In2Ga3ScN6 (P3m1)

This crystal was built from In2Ga3AlN6 (P3m1; itself made from InGaN2 by substitution) by replacing Al by Sc.

VASP relaxed the cell in PBEsol, with PBE PAW potentials (N, Sc_sv, Ga_d, In_d), a 520 eV cutoff, Gaussian smearing of 0.1 eV. A copy was also relaxed with the machine-learned potential PET-OMAD-S.

Computing times, on virtual CPUs of a shared server
Method | k-points | One run
PBEsol (VASP) | 12×12×2 | 4.6 min on 1 CPU
PET-OMAD-S | n/a | under 1 s on 1 CPU
One run is the wall time to compute the 12-atom cell from scratch, at fixed geometry with those k-points, plus any analysis of its bands, orbitals and charges, which differs between methods.

Property | PBEsol | PET-OMAD-S
Band gap (eV) | 0.67 | n/a
Formation energy (eV/atom) | −0.540 | −0.535
Volume per atom (Å³) | 13.21 | 13.22
Bulk modulus (GPa) | n/a | 152
Harmonic-mean electron mass (m_e) | 0.141 | n/a
Harmonic-mean hole mass (m_e) | 0.48 | n/a

In PBEsol the gap is direct; the valence edge is mainly N p; the conduction edge is mainly N s and Ga s. The tight-binding model GFN1-xTB has no result, as it relaxes the crystal to another structure.

At 0 K, PET-OMAD-S finds no imaginary vibration in a supercell of 48 atoms.

The crystal is trigonal (P3m1). Its primitive cell in fractional coordinates:
a, b, c = 3.353, 3.353, 16.28 Å; α, β, γ = 90°, 90°, 120°
N 0.6667 0.3333 0.051
N 0 0 0.2058
N 0.6667 0.3333 0.3763
N 0 0 0.53
N 0.6667 0.3333 0.7136
N 0 0 0.8676
Sc 0 0 0.3352
Ga 0.6667 0.3333 0.1696
Ga 0.6667 0.3333 0.4947
Ga 0.6667 0.3333 0.8323
In 0 0 0.664
In 0 0 0.0016

Sc has 4 N at 2.05 to 2.11 Å; In has 4 N at 2.10 to 2.18 Å; Ga has 4 N at 1.93 to 2.02 Å.